Relaxed structures: NiS

Films of NiS with (11-20) faces were cut to different thicknesses. Each has the bulk's composition, and bare surfaces. The in-plane lattice was held at the bulk's, and all atoms relaxed.

NiS (P63/mmc), relaxed in LDA (SIESTA):
{"group": "P6_3/mmc", "cell": {"a": 3.391, "c": 5.034}, "sites": [["Ni", "2a", 0, 0, 0], ["S", "2d", "1/3", "2/3", 0.75]]}

The (11-20) surface of NiS (P63/mmc), 3.4 Å film, relaxed in PBEsol (Quantum ESPRESSO):
8
Lattice="5.8979 0 0 0 5.0796 0 0 0 14.7029" pbc="T T F"
S 4.423 1.27 6.321
S 1.474 3.81 6.321
Ni 0 0 7.351
Ni 2.949 0 7.351
Ni 0 2.54 7.351
Ni 2.949 2.54 7.351
S 1.474 1.27 8.382
S 4.423 3.81 8.382

The (11-20) surface of NiS (P63/mmc), 3.4 Å film, relaxed in LDA (SIESTA):
8
Lattice="5.8735 0 0 0 5.0335 0 0 0 14.7029" pbc="T T F"
S 4.405 1.258 6.297
S 1.468 3.775 6.297
Ni 0 0 7.351
Ni 2.937 0 7.351
Ni 0 2.517 7.351
Ni 2.937 2.517 7.351
S 1.468 1.258 8.406
S 4.405 3.775 8.406

The (11-20) surface of NiS (P63/mmc), 5.1 Å film, relaxed in PBEsol (Quantum ESPRESSO):
12
Lattice="5.8979 0 0 0 5.0796 0 0 0 16.4058" pbc="T T F"
S 4.758 1.27 6.49
S 1.139 3.81 6.49
Ni 2.949 0 6.796
Ni 2.949 2.54 6.796
Ni 0 0 8.203
S 1.839 1.27 8.203
Ni 0 2.54 8.203
S 4.058 3.81 8.203
Ni 2.949 0 9.61
Ni 2.949 2.54 9.61
S 4.758 1.27 9.915
S 1.139 3.81 9.915

The (11-20) surface of NiS (P63/mmc), 5.1 Å film, relaxed in LDA (SIESTA):
12
Lattice="5.8735 0 0 0 5.0335 0 0 0 16.4058" pbc="T T F"
S 4.751 1.258 6.483
S 1.122 3.775 6.483
Ni 2.937 0 6.811
Ni 2.937 2.517 6.811
Ni 0 0 8.203
S 1.832 1.258 8.203
Ni 0 2.517 8.203
S 4.042 3.775 8.203
Ni 2.937 0 9.595
Ni 2.937 2.517 9.595
S 4.751 1.258 9.923
S 1.122 3.775 9.923

The (11-20) surface of NiS (P63/mmc), 6.8 Å film, relaxed in PBEsol (Quantum ESPRESSO):
16
Lattice="5.8979 0 0 0 5.0796 0 0 0 18.1087" pbc="T T F"
S 4.423 1.27 5.819
S 1.474 3.81 5.819
Ni 0 0 6.857
Ni 2.949 0 6.857
Ni 0 2.54 6.857
Ni 2.949 2.54 6.857
S 1.474 1.27 7.899
S 4.423 3.81 7.899
S 4.423 1.27 10.21
S 1.474 3.81 10.21
Ni 0 0 11.252
Ni 2.949 0 11.252
Ni 0 2.54 11.252
Ni 2.949 2.54 11.252
S 1.474 1.27 12.29
S 4.423 3.81 12.29

The (11-20) surface of NiS (P63/mmc), 6.8 Å film, relaxed in LDA (SIESTA):
16
Lattice="5.8735 0 0 0 5.0335 0 0 0 18.1087" pbc="T T F"
S 4.405 1.258 5.947
S 1.468 3.775 5.947
Ni 0 0 7.006
Ni 2.937 0 7.006
Ni 0 2.517 7.006
Ni 2.937 2.517 7.006
S 1.468 1.258 8.069
S 4.405 3.775 8.069
S 4.405 1.258 10.04
S 1.468 3.775 10.04
Ni 0 0 11.102
Ni 2.937 0 11.102
Ni 0 2.517 11.102
Ni 2.937 2.517 11.102
S 1.468 1.258 12.162
S 4.405 3.775 12.162
